Rb2V2Al2O7 (P1)

The starting structure is that of Cs2Sb2Al2O7 (P-3m1), with Sb replaced by V, and Cs replaced by Rb.

Method
VASP relaxed the atoms and the lattice in PBE+U, with PBE PAW potentials (O, Al, V_pv, Rb_sv), a 520 eV cutoff, Gaussian smearing of 0.05 eV, U = 3.25 eV on V d and 5×5×3 k-points along the computed cell's own vectors. r2SCAN was run once at that geometry, with no U, from the same starting spins. The spins are collinear and spin–orbit coupling is left out, so no moment has an orbital part. An atom's moment is the part within a sphere round it, so the atoms' moments needn't add up to the cell's. In a test, such moments on V to Ni lay typically 0.2 to 0.4 μB from measured ordered moments. In a test, a search of spin orders like the one below ended with antiparallel spins for three in four known antiferromagnets, and with parallel ones for seven in eight ferromagnets.

Computing times, on virtual CPUs of a shared Intel Xeon server
Method | k-points | Work | Runs | Total CPU time
PBE+U (VASP) | 5×5×3 | 1 cell of 13 atoms, relaxed | 49 | 12 h
r2SCAN (VASP) | 5×5×3 | 1 cell of 13 atoms, fixed geometry | 1 | 42 min
A total includes any relaxation, mostly from another method's geometry, and further runs for band edges, spin states, other properties or references, whose cells and meshes can differ.

The atoms moved far, or the cell changed much in shape, as it relaxed. So its bonds may not be those of the starting structure. The relaxed crystal lies within 0.1 Å of the higher symmetry C2/m. In a test of crystals so near a higher symmetry, about one in twenty had stopped over 1 meV per atom short of its minimum. The PBE+U formation energy is against the pure elements, each relaxed by the same method but with no U on V. It includes the fitted corrections of Wang et al. (2021) that the Materials Project uses: −0.687 eV for each O and −1.700 eV for each V. In a test on known compounds, such values lay typically 0.05 eV per atom from measured enthalpies, and over 0.18 in one case of ten. It doesn't show whether the crystal is stable against other compounds.

Results
Net spin moment of the 13-atom cell: PBE+U gives 4.00 μB, r2SCAN gives 4.00 μB
Formation energy: PBE+U gives −2.553 eV/atom
Volume: PBE+U gives 19.91 Å³ per atom

In PBE+U the state given has parallel spins, and a gap at the computed k-points. Its spins started with sizes of 3 μB on V. The crystal was first relaxed from a start with parallel spins, and two other patterns of signs were then tried at that geometry. The first state was taken further. The nearest other had antiparallel spins that cancel, and lay within 1 meV per atom of V of it, above or below. So small a difference leaves the true order open. While the symmetry was kept, the lowest of these states had partly filled d levels and no gap. So it was relaxed again with no symmetry, which lets the d orbitals fill otherwise. That lowered it by 121 meV per atom, and gave the structure and values here. The orders weren't compared again. Any distortions of under 0.02 Å were then averaged out. The crystal started in the space group P-3m1 and ended in P1. That change may belong to this one state at 0 K, and need not be seen in a sample.

Structure
The crystal is triclinic, P1 (No. 1), with a = 5.797 Å, b = 5.800 Å, c = 9.146 Å, α = 96.2°, β = 104.0°, γ = 116.4°. These and the sites are of the conventional cell, and the computed one has 13 atoms.

Element | Site | Position | Spin moment in PBE+U (μB) | Spin moment in r2SCAN (μB)
O | 1a | 0.8877, 0.7862, 0.6787 | −0.01 | 0.00
O | 1a | 0.0661, 0.6989, 0.2309 | −0.05 | −0.05
O | 1a | 0.9279, 0.2996, 0.7677 | −0.05 | −0.05
O | 1a | 0.1049, 0.2109, 0.3170 | −0.01 | 0.00
O | 1a | 0.9976, 0.9961, 0.9976 | 0.02 | 0.03
O | 1a | 0.5301, 0.1632, 0.2291 | −0.05 | −0.05
O | 1a | 0.4633, 0.8344, 0.7684 | −0.05 | −0.05
Al | 1a | 0.1690, 0.0138, 0.1842 | 0.00 | 0.00
Al | 1a | 0.8243, 0.9831, 0.8123 | 0.00 | 0.00
V | 1a | 0.8804, 0.3520, 0.2334 | 1.84 | 1.76
V | 1a | 0.1128, 0.6466, 0.7646 | 1.84 | 1.76
Rb | 1a | 0.3786, 0.2527, 0.6356 | 0.00 | 0.00
Rb | 1a | 0.6143, 0.7451, 0.3611 | 0.00 | 0.00